Computed properties of Sc3Fe2Cu (P4/mmm)

This crystal was modelled from Hf3Fe2Cu (P4/mmm) by replacing Hf by Sc.

Structure relaxed by PBEsol in the program GPAW. Also run on that structure: MS-PBEl (VASP). Relaxed separately: the machine-learned potential MACE-MPA-0 and r2SCAN (VASP).

Computing times, on virtual CPUs of a shared Intel Xeon server
Method | k-points | One run
PBEsol (GPAW) | 13×13×4 | 7.5 min on 2 CPUs
MS-PBEl (VASP) | 13×13×4 | not given
r2SCAN (VASP) | 13×13×4 | not given
MACE-MPA-0 | n/a | under 1 s on 1 CPU
PBEsol+DMFT (w2dynamics) | 14×14×4 | not given
One run is the wall time to compute the 6-atom cell from scratch, at fixed geometry with those k-points, plus any analysis of its bands, orbitals and charges, which differs between methods. DMFT's k-points and times are for primitive cells, which can have fewer atoms, and one run covers its bands and all the iterations of its loop.

The properties listed below are for a state with no moment on Fe. MS-PBEl is a meta-GGA “made simple”, meant for molecules on metals. The density of states is a broadened average over interpolated bands, and can be 20% or more from the value at the Fermi level itself.

{"space_group": "P4/mmm (No. 123)", "abc_angstrom": [3.108, 3.108, 9.45], "angles": [90, 90, 90], "sites": [["Fe", "2h", 0.5, 0.5, 0.1668], ["Cu", "1d", 0.5, 0.5, 0.5], ["Sc", "1a", 0, 0, 0], ["Sc", "2g", 0, 0, 0.3167]]}

Method | Formation energy (eV/atom) | Volume per atom (Å³) | Bulk modulus (GPa) | Density of states at E_F (states/eV per atom)
PBEsol | −0.165 | 15.22 | n/a | 0.91
MACE-MPA-0 | −0.143 | 16.07 | 98 | n/a
MS-PBEl | n/a | n/a | n/a | 0.50
r2SCAN | 0.011 | 15.66 | n/a | 0.51

It has no band gap in PBEsol, and the states at the Fermi level are mainly Fe d. Dynamical mean-field theory (PBEsol+DMFT in w2dynamics; U = 6.6 eV and J = 0.82 eV on Fe d) describes the paramagnet at 600 K. Such results depend on U and J. The paramagnet is a Fermi liquid. It has a mass enhancement of 1.4 and no large unscreened d moment.

At 0 K, MACE-MPA-0 finds no imaginary vibration in a supercell of 24 atoms.